Relaxed structures: WPt3

Films of WPt3 with (100) faces were cut to different thicknesses. Each has the bulk's composition, and bare surfaces. Indices refer to the conventional cell of the ordered crystal (Pmmn). On the hexagonal axes of the simpler crystal in which W and Pt aren't told apart, (100) is of the type {0001}. The in-plane lattice was held at the bulk's, and all atoms relaxed.

WPt3 (Pmmn), relaxed in r2SCAN+SOC:
{"group": "Pmmn", "origin": 2, "cell": {"a": 4.571, "b": 5.493, "c": 4.842}, "sites": [["Pt", "2b", 0.25, 0.75, 0.1456], ["Pt", "4e", 0.25, 0.5008, 0.6618], ["W", "2a", 0.25, 0.25, 0.1621]]}

The (100) surface of WPt3 (Pmmn), 4.5 Å film, relaxed in r2SCAN:
8
Lattice="5.4893 0 0 0 4.8499 0 0 0 15.274" pbc="T T F"
Pt 2.745 4.139 6.337
Pt 1.365 1.632 6.417
Pt 4.124 1.632 6.417
W 0 4.087 6.832
W 2.745 0.763 8.442
Pt 0 0.711 8.937
Pt 1.379 3.218 8.857
Pt 4.11 3.218 8.857

The (100) surface of WPt3 (Pmmn), 4.5 Å film, relaxed in PBEsol:
8
Lattice="5.4722 0 0 0 4.8257 0 0 0 15.274" pbc="T T F"
Pt 2.736 4.087 6.419
Pt 1.359 1.604 6.455
Pt 4.113 1.604 6.455
W 0 4.059 6.774
W 2.736 0.767 8.5
Pt 1.377 3.222 8.819
Pt 4.095 3.222 8.819
Pt 0 0.738 8.855

The (100) surface of WPt3 (Pmmn), 4.5 Å film, relaxed in r2SCAN+SOC:
8
Lattice="5.4915 0 0 0 4.8426 0 0 0 15.274" pbc="T T F"
Pt 1.365 1.62 6.426
Pt 4.127 1.62 6.426
Pt 2.746 4.11 6.377
W 0 4.07 6.807
W 2.746 0.773 8.467
Pt 1.381 3.223 8.848
Pt 4.111 3.223 8.848
Pt 0 0.733 8.897

The (100) surface of WPt3 (Pmmn), 6.8 Å film, relaxed in r2SCAN:
12
Lattice="5.4893 0 0 0 4.8499 0 0 0 17.548" pbc="T T F"
Pt 1.381 1.615 6.5
Pt 4.108 1.615 6.5
Pt 2.745 4.111 6.492
W 0 4.084 6.658
Pt 0 0.748 8.774
W 2.745 0.8 8.774
Pt 1.379 3.239 8.774
Pt 4.11 3.239 8.774
W 0 4.084 10.89
Pt 1.381 1.615 11.048
Pt 4.108 1.615 11.048
Pt 2.745 4.111 11.056

The (100) surface of WPt3 (Pmmn), 6.8 Å film, relaxed in PBEsol:
12
Lattice="5.4722 0 0 0 4.8257 0 0 0 17.548" pbc="T T F"
Pt 1.375 1.607 6.52
Pt 4.097 1.607 6.52
Pt 2.736 4.085 6.509
W 0 4.061 6.655
Pt 0 0.751 8.774
W 2.736 0.799 8.774
Pt 1.374 3.226 8.774
Pt 4.098 3.226 8.774
W 0 4.061 10.893
Pt 1.375 1.607 11.028
Pt 4.097 1.607 11.028
Pt 2.736 4.085 11.039

The (100) surface of WPt3 (Pmmn), 6.8 Å film, relaxed in r2SCAN+SOC:
12
Lattice="5.4915 0 0 0 4.8426 0 0 0 17.548" pbc="T T F"
Pt 1.383 1.614 6.499
Pt 4.109 1.614 6.499
Pt 2.746 4.105 6.493
W 0 4.077 6.653
Pt 0 0.748 8.774
W 2.746 0.799 8.774
Pt 1.379 3.232 8.774
Pt 4.113 3.232 8.774
W 0 4.077 10.895
Pt 1.383 1.614 11.049
Pt 4.109 1.614 11.049
Pt 2.746 4.105 11.056

The (100) surface of WPt3 (Pmmn), 9.1 Å film, relaxed in r2SCAN+SOC:
16
Lattice="5.4915 0 0 0 4.8426 0 0 0 19.822" pbc="T T F"
Pt 1.37 1.576 6.469
Pt 4.122 1.576 6.469
Pt 2.746 4.068 6.492
W 0 4.072 6.65
W 2.746 0.779 8.662
Pt 0 0.677 8.827
Pt 1.373 3.188 8.778
Pt 4.119 3.188 8.778
Pt 1.373 1.655 11.044
Pt 4.119 1.655 11.044
Pt 2.746 4.165 10.995
W 0 4.063 11.16
W 2.746 0.771 13.172
Pt 0 0.774 13.33
Pt 1.376 3.266 13.353
Pt 4.115 3.266 13.353
